Relaxed structures: ZrTiN2

Biaxial strain was applied to ZrTiN2 in the (0001) plane. Positive strain is tensile. Indices refer to the conventional cell of the ordered crystal (R-3m). On the cubic axes of the simpler crystal in which Ti and Zr aren't told apart, (0001) is of the type {111}. The atoms and the rest of the lattice relaxed, so that the only stress is the imposed one.

ZrTiN2 (R-3m), relaxed in PBE (VASP):
{"group": "R-3m", "cell": {"a": 3.137, "c": 30.653}, "sites": [["N", "3a", 0, 0, 0], ["N", "3b", 0, 0, 0.5], ["N", "6c", 0, 0, 0.2443], ["Ti", "6c", 0, 0, 0.1279], ["Zr", "6c", 0, 0, 0.3779]]}

ZrTiN2 (R-3m), relaxed in LAK (VASP):
{"group": "R-3m", "cell": {"a": 3.156, "c": 30.877}, "sites": [["N", "3a", 0, 0, 0], ["N", "3b", 0, 0, 0.5], ["N", "6c", 0, 0, 0.2443], ["Ti", "6c", 0, 0, 0.1278], ["Zr", "6c", 0, 0, 0.3779]]}

ZrTiN2 (R-3m), -0.8% biaxial strain in the (0001) plane, relaxed in PBE (VASP):
{"group": "R-3m", "cell": {"a": 3.111, "c": 30.851}, "sites": [["N", "3a", 0, 0, 0], ["N", "3b", 0, 0, 0.5], ["N", "6c", 0, 0, 0.2441], ["Ti", "6c", 0, 0, 0.1278], ["Zr", "6c", 0, 0, 0.3779]]}

ZrTiN2 (R-3m), +0.8% biaxial strain in the (0001) plane, relaxed in PBE (VASP):
{"group": "R-3m", "cell": {"a": 3.162, "c": 30.461}, "sites": [["N", "3a", 0, 0, 0], ["N", "3b", 0, 0, 0.5], ["N", "6c", 0, 0, 0.2445], ["Ti", "6c", 0, 0, 0.128], ["Zr", "6c", 0, 0, 0.3779]]}

ZrTiN2 (R-3m), +1.6% biaxial strain in the (0001) plane, relaxed in PBE (VASP):
{"group": "R-3m", "cell": {"a": 3.187, "c": 30.274}, "sites": [["N", "3a", 0, 0, 0], ["N", "3b", 0, 0, 0.5], ["N", "6c", 0, 0, 0.2447], ["Ti", "6c", 0, 0, 0.1281], ["Zr", "6c", 0, 0, 0.3779]]}

ZrTiN2 (R-3m), +1.6% biaxial strain in the (0001) plane, relaxed in LAK (VASP):
{"group": "R-3m", "cell": {"a": 3.206, "c": 30.5}, "sites": [["N", "3a", 0, 0, 0], ["N", "3b", 0, 0, 0.5], ["N", "6c", 0, 0, 0.2447], ["Ti", "6c", 0, 0, 0.128], ["Zr", "6c", 0, 0, 0.3779]]}

ZrTiN2 (R-3m), +1.6% biaxial strain in the (0001) plane, other dimensions held, relaxed in PBE (VASP):
{"group": "R-3m", "cell": {"a": 3.187, "c": 30.653}, "sites": [["N", "3a", 0, 0, 0], ["N", "3b", 0, 0, 0.5], ["N", "6c", 0, 0, 0.2447], ["Ti", "6c", 0, 0, 0.128], ["Zr", "6c", 0, 0, 0.3779]]}
